Relaxed structures: GaAlBP3

One point defect at a time was put into GaAlBP3: Al-on-B antisite; B-on-Ga antisite. The perfect cell has 54 atoms. Its lattice was held, and the atoms relaxed.

GaAlBP3 (P3m1), relaxed in HSE06 (our DFT code):
{"group": "P3m1", "cell": {"a": 3.644, "c": 9.101}, "sites": [["Al", "1a", 0, 0, 0.6771], ["B", "1b", "1/3", "2/3", 0.9949], ["Ga", "1c", "2/3", "1/3", 0.3193], ["P", "1a", 0, 0, 0.4193], ["P", "1b", "1/3", "2/3", 0.7784], ["P", "1c", "2/3", "1/3", 0.061]]}

GaAlBP3 (P3m1), relaxed in LDA (CP2K):
{"group": "P3m1", "cell": {"a": 3.606, "c": 9.028}, "sites": [["Al", "1a", 0, 0, 0.6767], ["B", "1b", "1/3", "2/3", 0.9954], ["Ga", "1c", "2/3", "1/3", 0.3188], ["P", "1a", 0, 0, 0.4191], ["P", "1b", "1/3", "2/3", 0.7787], ["P", "1c", "2/3", "1/3", 0.0612]]}

A neutral Al-on-B antisite in GaAlBP3 (P3m1), 54-atom cell, relaxed in HSE06 (our DFT code):
{"group": "R3m", "cell": {"a": 10.931, "c": 27.302}, "sites": [["Al", "3a", 0, 0, 0.3328], ["Al", "9b", 0.219, 0.4381, 0.8908], ["Al", "9b", 0.2212, 0.1106, 0.8937], ["Al", "9b", 0.2221, 0.4443, 0.2249], ["B", "3a", 0, 0, 0.6638], ["B", "3a", 0, 0, 0.9996], ["B", "18c", 0.0031, 0.328, 0.6654], ["Ga", "9b", 0.1053, 0.5527, 0.1078], ["Ga", "9b", 0.1101, 0.2202, 0.7724], ["Ga", "9b", 0.1109, 0.2217, 0.1066], ["P", "3a", 0, 0, 0.2489], ["P", "3a", 0, 0, 0.5917], ["P", "3a", 0, 0, 0.9277], ["P", "9b", 0.0852, 0.5426, 0.0223], ["P", "9b", 0.1105, 0.2211, 0.6864], ["P", "9b", 0.1107, 0.2214, 0.0208], ["P", "9b", 0.2185, 0.1093, 0.8081], ["P", "9b", 0.2206, 0.4413, 0.8053], ["P", "9b", 0.2218, 0.1109, 0.4723], ["P", "18c", 0.0012, 0.3343, 0.2598]]}

A neutral Al-on-B antisite in GaAlBP3 (P3m1), 54-atom cell, relaxed in PBEsol (VASP):
{"group": "R3m", "cell": {"a": 10.887, "c": 27.303}, "sites": [["Al", "3a", 0, 0, 0.6671], ["Al", "9b", 0.1039, 0.5519, 0.4428], ["Al", "9b", 0.1106, 0.2212, 0.1065], ["Al", "9b", 0.1109, 0.5554, 0.1088], ["B", "3a", 0, 0, 0], ["B", "3a", 0, 0, 0.336], ["B", "18c", 0.0085, 0.3385, 0.0009], ["Ga", "9b", 0.2193, 0.4385, 0.2258], ["Ga", "9b", 0.22, 0.11, 0.228], ["Ga", "9b", 0.2216, 0.1108, 0.8936], ["P", "3a", 0, 0, 0.0718], ["P", "3a", 0, 0, 0.408], ["P", "3a", 0, 0, 0.7513], ["P", "9b", 0.1076, 0.5538, 0.5283], ["P", "9b", 0.1092, 0.2183, 0.1921], ["P", "9b", 0.1109, 0.2218, 0.528], ["P", "9b", 0.2089, 0.4179, 0.3109], ["P", "9b", 0.221, 0.1105, 0.3136], ["P", "9b", 0.2215, 0.1107, 0.979], ["P", "18c", 0.0003, 0.3324, 0.4064]]}

A neutral Al-on-B antisite in GaAlBP3 (P3m1), 54-atom cell, relaxed in r2SCAN (our DFT code):
{"group": "R3m", "cell": {"a": 10.947, "c": 27.309}, "sites": [["Al", "3a", 0, 0, 0.333], ["Al", "9b", 0.2192, 0.4383, 0.8908], ["Al", "9b", 0.2212, 0.1106, 0.8935], ["Al", "9b", 0.2221, 0.4443, 0.2248], ["B", "3a", 0, 0, 0.6637], ["B", "3a", 0, 0, 0.9995], ["B", "18c", 0.0029, 0.3276, 0.6654], ["Ga", "9b", 0.1054, 0.5527, 0.1079], ["Ga", "9b", 0.1101, 0.2203, 0.7726], ["Ga", "9b", 0.1108, 0.2217, 0.1067], ["P", "3a", 0, 0, 0.2489], ["P", "3a", 0, 0, 0.5916], ["P", "3a", 0, 0, 0.9275], ["P", "9b", 0.0858, 0.5429, 0.0226], ["P", "9b", 0.1106, 0.2211, 0.6867], ["P", "9b", 0.1106, 0.2213, 0.0212], ["P", "9b", 0.2186, 0.1093, 0.8079], ["P", "9b", 0.2207, 0.4413, 0.8052], ["P", "9b", 0.2219, 0.1109, 0.4721], ["P", "18c", 0.0012, 0.3343, 0.2596]]}

A neutral Al-on-B antisite in GaAlBP3 (P3m1), 54-atom cell, relaxed in LDA (CP2K):
{"group": "R3m", "cell": {"a": 10.818, "c": 27.084}, "sites": [["Al", "3a", 0, 0, 0.3328], ["Al", "9b", 0.2188, 0.4376, 0.8907], ["Al", "9b", 0.2211, 0.1106, 0.8936], ["Al", "9b", 0.2221, 0.4443, 0.2247], ["B", "3a", 0, 0, 0.6639], ["B", "3a", 0, 0, 0.9998], ["B", "18c", 0.0032, 0.3282, 0.6656], ["Ga", "9b", 0.1053, 0.5526, 0.1076], ["Ga", "9b", 0.11, 0.22, 0.7722], ["Ga", "9b", 0.1108, 0.2216, 0.1065], ["P", "3a", 0, 0, 0.2486], ["P", "3a", 0, 0, 0.5918], ["P", "3a", 0, 0, 0.9279], ["P", "9b", 0.085, 0.5425, 0.0223], ["P", "9b", 0.1105, 0.221, 0.6864], ["P", "9b", 0.1107, 0.2214, 0.021], ["P", "9b", 0.2184, 0.1092, 0.8081], ["P", "9b", 0.2205, 0.441, 0.8052], ["P", "9b", 0.2218, 0.1109, 0.4722], ["P", "18c", 0.0013, 0.3343, 0.2599]]}

A neutral B-on-Ga antisite in GaAlBP3 (P3m1), 54-atom cell, relaxed in HSE06 (our DFT code):
{"group": "R3m", "cell": {"a": 10.931, "c": 27.302}, "sites": [["Al", "9b", 0.1084, 0.2168, 0.3335], ["Al", "9b", 0.1087, 0.5544, 0.3378], ["Al", "9b", 0.1106, 0.2212, 0.0044], ["B", "3a", 0, 0, 0.2169], ["B", "9b", 0.2208, 0.4417, 0.4416], ["B", "9b", 0.2216, 0.1108, 0.4427], ["B", "9b", 0.222, 0.111, 0.1123], ["Ga", "3a", 0, 0, 0.5519], ["Ga", "3a", 0, 0, 0.8831], ["Ga", "18c", 0.0035, 0.3367, 0.8845], ["P", "3a", 0, 0, 0.1402], ["P", "3a", 0, 0, 0.4652], ["P", "3a", 0, 0, 0.7964], ["P", "9b", 0.0979, 0.1957, 0.2454], ["P", "9b", 0.1099, 0.555, 0.2516], ["P", "9b", 0.1104, 0.2208, 0.918], ["P", "9b", 0.2199, 0.11, 0.0397], ["P", "9b", 0.2203, 0.4405, 0.3689], ["P", "9b", 0.2214, 0.1107, 0.3702], ["P", "18c", 0, 0.3345, 0.1317]]}

A neutral B-on-Ga antisite in GaAlBP3 (P3m1), 54-atom cell, relaxed in PBEsol (VASP):
{"group": "R3m", "cell": {"a": 10.887, "c": 27.303}, "sites": [["Al", "9b", 0.2166, 0.1083, 0.6669], ["Al", "9b", 0.2209, 0.4419, 0.9957], ["Al", "9b", 0.2212, 0.1106, 0.9958], ["B", "3a", 0, 0, 0.7835], ["B", "9b", 0.1083, 0.5541, 0.8915], ["B", "9b", 0.1109, 0.2217, 0.557], ["B", "9b", 0.111, 0.2219, 0.8873], ["Ga", "3a", 0, 0, 0.1173], ["Ga", "3a", 0, 0, 0.4483], ["Ga", "18c", 0.0001, 0.3301, 0.7823], ["P", "3a", 0, 0, 0.2037], ["P", "3a", 0, 0, 0.5347], ["P", "3a", 0, 0, 0.8597], ["P", "9b", 0.1069, 0.5534, 0.9641], ["P", "9b", 0.1099, 0.2198, 0.9598], ["P", "9b", 0.1107, 0.2214, 0.6295], ["P", "9b", 0.1956, 0.0978, 0.7549], ["P", "9b", 0.2207, 0.1104, 0.0822], ["P", "9b", 0.2216, 0.4433, 0.0819], ["P", "18c", 0.0012, 0.3334, 0.2015]]}

A neutral B-on-Ga antisite in GaAlBP3 (P3m1), 54-atom cell, relaxed in r2SCAN (our DFT code):
{"group": "R3m", "cell": {"a": 10.947, "c": 27.309}, "sites": [["Al", "9b", 0.1086, 0.2171, 0.3336], ["Al", "9b", 0.1088, 0.5544, 0.3376], ["Al", "9b", 0.1106, 0.2212, 0.0043], ["B", "3a", 0, 0, 0.2172], ["B", "9b", 0.2208, 0.4417, 0.4417], ["B", "9b", 0.2217, 0.1108, 0.4426], ["B", "9b", 0.2221, 0.4442, 0.7789], ["Ga", "3a", 0, 0, 0.552], ["Ga", "3a", 0, 0, 0.8833], ["Ga", "18c", 0.0035, 0.3366, 0.8846], ["P", "3a", 0, 0, 0.1403], ["P", "3a", 0, 0, 0.4655], ["P", "3a", 0, 0, 0.7969], ["P", "9b", 0.0983, 0.1967, 0.2455], ["P", "9b", 0.11, 0.555, 0.2514], ["P", "9b", 0.1105, 0.2209, 0.9178], ["P", "9b", 0.2201, 0.11, 0.0394], ["P", "9b", 0.2204, 0.4408, 0.3687], ["P", "9b", 0.2215, 0.1107, 0.37], ["P", "18c", 0.0012, 0.3334, 0.4654]]}

A neutral B-on-Ga antisite in GaAlBP3 (P3m1), 54-atom cell, relaxed in LDA (CP2K):
{"group": "R3m", "cell": {"a": 10.818, "c": 27.084}, "sites": [["Al", "9b", 0.1084, 0.2167, 0.3333], ["Al", "9b", 0.1086, 0.5543, 0.3377], ["Al", "9b", 0.1106, 0.2212, 0.0043], ["B", "3a", 0, 0, 0.2168], ["B", "9b", 0.2208, 0.4417, 0.4417], ["B", "9b", 0.2217, 0.1109, 0.4428], ["B", "9b", 0.222, 0.111, 0.1125], ["Ga", "3a", 0, 0, 0.5518], ["Ga", "3a", 0, 0, 0.8829], ["Ga", "18c", 0.0034, 0.3366, 0.8844], ["P", "3a", 0, 0, 0.1403], ["P", "3a", 0, 0, 0.4653], ["P", "3a", 0, 0, 0.7964], ["P", "9b", 0.0979, 0.1958, 0.2453], ["P", "9b", 0.1099, 0.555, 0.2516], ["P", "9b", 0.1104, 0.2208, 0.918], ["P", "9b", 0.2199, 0.1099, 0.0399], ["P", "9b", 0.2202, 0.4404, 0.3689], ["P", "9b", 0.2214, 0.1107, 0.3703], ["P", "18c", 0, 0.3345, 0.1318]]}
